Relaxed structures: ScSi2TaO8

In ScSi2TaO8, every Sc atom was replaced by Al, In or La. Each began in the structure of ScSi2TaO8, and the atoms and the lattice relaxed within its symmetry.

LaSi2TaO8 (I-4m2), relaxed in PBE (GPAW):
{"group": "I-4m2", "cell": {"a": 6.951, "c": 6.042}, "sites": [["La", "2a", 0, 0, 0], ["O", "8i", 0, 0.1975, 0.6592], ["O", "8i", 0, 0.3339, 0.0549], ["Si", "2b", 0, 0, 0.5], ["Si", "2c", 0, 0.5, 0.25], ["Ta", "2d", 0, 0.5, 0.75]]}

AlSi2TaO8 (I-4m2), held on the lattice of ScSi2TaO8, relaxed in PBE (GPAW):
{"group": "I-4m2", "cell": {"a": 6.557, "c": 5.969}, "sites": [["Al", "2a", 0, 0, 0], ["O", "8i", 0, 0.19, 0.6826], ["O", "8i", 0, 0.3131, 0.06], ["Si", "2b", 0, 0, 0.5], ["Si", "2c", 0, 0.5, 0.25], ["Ta", "2d", 0, 0.5, 0.75]]}
